Orthorhombic Nb2NiSn2 from first principles

The starting structure is that of V2GaSn2 (Cmce), with Ga replaced by Ni, and V replaced by Nb.

VASP relaxed the atoms and the lattice in PBE, with PBE PAW potentials (Ni_pv, Nb_pv, Sn_d), a 520 eV cutoff, Gaussian smearing of 0.1 eV and 5×5×4 k-points along the computed cell's own vectors. The spins are collinear and spin–orbit coupling is left out, so no moment has an orbital part. An atom's moment is the part within a sphere round it, so the atoms' moments needn't add up to the cell's.

Computing times, on virtual CPUs of a shared server
Method | k-points | Work | Runs | Total CPU time
PBE (VASP) | 5×5×4 | 1 cell of 20 atoms, relaxed | 7 | 15 h
A total includes any relaxation, mostly from another method's geometry, and further runs for band edges, spin states, other properties or references, whose cells and meshes can differ.

A machine-learned potential finds that the relaxed structure, once disturbed, distorts and gains about 10 meV per atom or more. The PBE formation energy is against the pure elements, each relaxed by the same method, and has no fitted corrections. In a test on known compounds, such values lay typically 0.05 eV per atom from measured enthalpies, and over 0.18 in one case of ten. It doesn't show whether the crystal is stable against other compounds.

The crystal is orthorhombic (Cmce). Its 20-atom cell in POSCAR format:
Nb2NiSn2
1.0
2.8802 -9.41 0
2.8802 9.41 0
0 0 7.2187
Ni Nb Sn
4 8 8
Direct
0.7627 0.7373 0.75
0.7373 0.7627 0.25
0.2373 0.2627 0.25
0.2627 0.2373 0.75
0.5707 0.4293 0.4534
0.4293 0.5707 0.5466
0.0707 0.9293 0.0466
0.9067 0.5933 0.75
0.4067 0.0933 0.75
0.5933 0.9067 0.25
0.9293 0.0707 0.9534
0.0933 0.4067 0.25
0.7216 0.2784 0.4185
0.4131 0.5869 0.9528
0.2784 0.7216 0.5815
0.2216 0.7784 0.0815
0.7784 0.2216 0.9185
0.9131 0.0869 0.5472
0.5869 0.4131 0.0472
0.0869 0.9131 0.4528

Spin moments in μB, in the same order of atoms:
PBE: 0.00 0.00 0.00 0.00 0.00 0.00 0.00 0.00 0.00 0.00 0.00 0.00 0.00 0.00 0.00 0.00 0.00 0.00 0.00 0.00

Property | Method and value
Net spin moment of the 20-atom cell | PBE gives 0.00 μB
Formation energy | PBE gives −0.072 eV/atom
Volume | PBE gives 19.56 Å³ per atom

In PBE the state given has no atom with a moment of 0.1 μB or more, and no gap or one of under 0.1 eV. Its spins started with sizes of 1.5 μB on Ni. The crystal was first relaxed from a start with parallel spins, and two other patterns of signs were then tried at that geometry. Both ended with much the same moments as the first. An order that wasn't tried may lie lower. The relaxation kept the symmetry of the atoms and their starting spins. Any distortions of under 0.02 Å were then averaged out.